Relaxed structures: CaRh6As4

In CaRh6As4, one As atom in 12 (9-fold site) was replaced by Si, P or Ge. All runs used one cell of 33 atoms, in which the atoms and the lattice relaxed.

CaRh6As4 (P-6m2), relaxed in r2SCAN:
{"group": "P-6m2", "cell": {"a": 7.226, "c": 3.775}, "sites": [["As", "1c", "1/3", "2/3", 0], ["As", "3k", 0.3762, 0.1881, 0.5], ["Ca", "1a", 0, 0, 0], ["Rh", "3j", 0.5348, 0.0696, 0], ["Rh", "3k", 0.2, 0.4, 0.5]]}

CaRh6As4 (P-6m2), relaxed in PBEsol:
{"group": "P-6m2", "cell": {"a": 7.176, "c": 3.76}, "sites": [["As", "1c", "1/3", "2/3", 0], ["As", "3k", 0.3778, 0.1889, 0.5], ["Ca", "1a", 0, 0, 0], ["Rh", "3j", 0.5348, 0.0697, 0], ["Rh", "3k", 0.2003, 0.4006, 0.5]]}

CaRh6As4 (P-6m2), relaxed in HSE06:
{"group": "P-6m2", "cell": {"a": 7.187, "c": 3.748}, "sites": [["As", "1c", "1/3", "2/3", 0], ["As", "3k", 0.3787, 0.1894, 0.5], ["Ca", "1a", 0, 0, 0], ["Rh", "3j", 0.5343, 0.0686, 0], ["Rh", "3k", 0.1999, 0.3998, 0.5]]}

CaRh6As4 (P-6m2), relaxed in HSE03:
{"group": "P-6m2", "cell": {"a": 7.194, "c": 3.752}, "sites": [["As", "1c", "1/3", "2/3", 0], ["As", "3k", 0.3786, 0.1893, 0.5], ["Ca", "1a", 0, 0, 0], ["Rh", "3j", 0.5344, 0.0687, 0], ["Rh", "3k", 0.1999, 0.3997, 0.5]]}

Si substituting for As (9-fold site) in CaRh6As4 (P-6m2), 1 in 12, relaxed in r2SCAN:
{"group": "R32", "cell": {"a": 12.494, "c": 11.279}, "sites": [["As", "6c", 0, 0, 0.3315], ["As", "9e", 0, 0.4786, 0.5], ["As", "18f", 0.0002, 0.4785, 0.8327], ["Ca", "9d", 0, 0.6661, 0], ["Rh", "9d", 0, 0.2008, 0], ["Rh", "9e", 0, 0.8667, 0.5], ["Rh", "18f", 0, 0.8685, 0.1627], ["Rh", "18f", 0.0002, 0.2011, 0.3321], ["Si", "3a", 0, 0, 0]]}

Si substituting for As (9-fold site) in CaRh6As4 (P-6m2), 1 in 12, relaxed in PBEsol:
{"group": "R32", "cell": {"a": 12.41, "c": 11.239}, "sites": [["As", "6c", 0, 0, 0.3317], ["As", "9e", 0, 0.4779, 0.5], ["As", "18f", 0.0002, 0.4777, 0.8328], ["Ca", "9d", 0, 0.6662, 0], ["Rh", "9d", 0, 0.201, 0], ["Rh", "9e", 0, 0.8671, 0.5], ["Rh", "18f", 0, 0.8685, 0.8369], ["Rh", "18f", 0.0002, 0.2012, 0.3323], ["Si", "3a", 0, 0, 0]]}

Si substituting for As (9-fold site) in CaRh6As4 (P-6m2), 1 in 12, relaxed in HSE06:
{"group": "R32", "cell": {"a": 12.434, "c": 11.192}, "sites": [["As", "6c", 0, 0, 0.1686], ["As", "9d", 0, 0.4773, 0], ["As", "18f", 0, 0.4771, 0.6674], ["Ca", "9e", 0, 0.6659, 0.5], ["Rh", "9d", 0, 0.8666, 0], ["Rh", "9e", 0, 0.2007, 0.5], ["Rh", "18f", 0.0002, 0.8682, 0.6629], ["Rh", "18f", 0.0002, 0.2006, 0.8318], ["Si", "3b", 0, 0, 0.5]]}

Si substituting for As (9-fold site) in CaRh6As4 (P-6m2), 1 in 12, relaxed in HSE03:
{"group": "R32", "cell": {"a": 12.445, "c": 11.206}, "sites": [["As", "6c", 0, 0, 0.3314], ["As", "9e", 0, 0.4774, 0.5], ["As", "18f", 0, 0.4772, 0.8326], ["Ca", "9d", 0, 0.666, 0], ["Rh", "9d", 0, 0.2007, 0], ["Rh", "9e", 0, 0.8666, 0.5], ["Rh", "18f", 0.0001, 0.8682, 0.1629], ["Rh", "18f", 0.0002, 0.2006, 0.3319], ["Si", "3a", 0, 0, 0]]}

P substituting for As (9-fold site) in CaRh6As4 (P-6m2), 1 in 12, relaxed in r2SCAN:
{"group": "R32", "cell": {"a": 12.481, "c": 11.29}, "sites": [["As", "6c", 0, 0, 0.3322], ["As", "9e", 0, 0.4791, 0.5], ["As", "18f", 0.0003, 0.4786, 0.8327], ["Ca", "9d", 0, 0.6652, 0], ["P", "3a", 0, 0, 0], ["Rh", "9d", 0, 0.1989, 0], ["Rh", "9e", 0, 0.8663, 0.5], ["Rh", "18f", 0, 0.8691, 0.1613], ["Rh", "18f", 0.0003, 0.2013, 0.668]]}

P substituting for As (9-fold site) in CaRh6As4 (P-6m2), 1 in 12, relaxed in PBEsol:
{"group": "R32", "cell": {"a": 12.396, "c": 11.244}, "sites": [["As", "6c", 0, 0, 0.1679], ["As", "9d", 0, 0.4783, 0], ["As", "18f", 0.0003, 0.4778, 0.3327], ["Ca", "9e", 0, 0.6652, 0.5], ["P", "3b", 0, 0, 0.5], ["Rh", "9d", 0, 0.8668, 0], ["Rh", "9e", 0, 0.199, 0.5], ["Rh", "18f", 0, 0.8692, 0.6613], ["Rh", "18f", 0.0003, 0.2013, 0.1679]]}

P substituting for As (9-fold site) in CaRh6As4 (P-6m2), 1 in 12, relaxed in HSE06:
{"group": "R32", "cell": {"a": 12.406, "c": 11.223}, "sites": [["As", "6c", 0, 0, 0.1675], ["As", "9d", 0, 0.4777, 0], ["As", "18f", 0.0004, 0.4775, 0.3327], ["Ca", "9e", 0, 0.6654, 0.5], ["P", "3b", 0, 0, 0.5], ["Rh", "9d", 0, 0.8661, 0], ["Rh", "9e", 0, 0.198, 0.5], ["Rh", "18f", 0, 0.8689, 0.3381], ["Rh", "18f", 0.0005, 0.201, 0.1681]]}

P substituting for As (9-fold site) in CaRh6As4 (P-6m2), 1 in 12, relaxed in HSE03:
{"group": "R32", "cell": {"a": 12.42, "c": 11.232}, "sites": [["As", "6c", 0, 0, 0.3324], ["As", "9e", 0, 0.4778, 0.5], ["As", "18f", 0.0004, 0.4775, 0.8326], ["Ca", "9d", 0, 0.6653, 0], ["P", "3a", 0, 0, 0], ["Rh", "9d", 0, 0.1982, 0], ["Rh", "9e", 0, 0.8662, 0.5], ["Rh", "18f", 0, 0.8689, 0.8383], ["Rh", "18f", 0.0004, 0.2009, 0.6681]]}

Ge substituting for As (9-fold site) in CaRh6As4 (P-6m2), 1 in 12, relaxed in r2SCAN:
{"group": "R32", "cell": {"a": 12.518, "c": 11.307}, "sites": [["As", "6c", 0, 0, 0.3324], ["As", "9e", 0, 0.4783, 0.5], ["As", "18f", 0.0001, 0.4785, 0.8332], ["Ca", "9d", 0, 0.667, 0], ["Ge", "3a", 0, 0, 0], ["Rh", "9d", 0, 0.2032, 0], ["Rh", "9e", 0, 0.8669, 0.5], ["Rh", "18f", 0.0001, 0.8666, 0.8333], ["Rh", "18f", 0.0007, 0.2016, 0.3332]]}

Ge substituting for As (9-fold site) in CaRh6As4 (P-6m2), 1 in 12, relaxed in PBEsol:
{"group": "R32", "cell": {"a": 12.432, "c": 11.265}, "sites": [["As", "6c", 0, 0, 0.3326], ["As", "9e", 0, 0.4775, 0.5], ["As", "18f", 0.0001, 0.4778, 0.8332], ["Ca", "9d", 0, 0.667, 0], ["Ge", "3a", 0, 0, 0], ["Rh", "9d", 0, 0.2032, 0], ["Rh", "9e", 0, 0.8672, 0.5], ["Rh", "18f", 0.0001, 0.8668, 0.8331], ["Rh", "18f", 0.0007, 0.2016, 0.3333]]}

Ge substituting for As (9-fold site) in CaRh6As4 (P-6m2), 1 in 12, relaxed in HSE06:
{"group": "R32", "cell": {"a": 12.46, "c": 11.215}, "sites": [["As", "6c", 0, 0, 0.1678], ["As", "9d", 0, 0.477, 0], ["As", "18f", 0.0001, 0.4772, 0.6669], ["Ca", "9e", 0, 0.6668, 0.5], ["Ge", "3b", 0, 0, 0.5], ["Rh", "9d", 0, 0.8669, 0], ["Rh", "9e", 0, 0.203, 0.5], ["Rh", "18f", 0, 0.8663, 0.6669], ["Rh", "18f", 0.0006, 0.2011, 0.8331]]}

Ge substituting for As (9-fold site) in CaRh6As4 (P-6m2), 1 in 12, relaxed in HSE03:
{"group": "R32", "cell": {"a": 12.472, "c": 11.228}, "sites": [["As", "6c", 0, 0, 0.1677], ["As", "9d", 0, 0.477, 0], ["As", "18f", 0, 0.4772, 0.6669], ["Ca", "9e", 0, 0.6669, 0.5], ["Ge", "3b", 0, 0, 0.5], ["Rh", "9d", 0, 0.8669, 0], ["Rh", "9e", 0, 0.203, 0.5], ["Rh", "18f", 0, 0.8662, 0.6669], ["Rh", "18f", 0.0006, 0.2011, 0.8331]]}
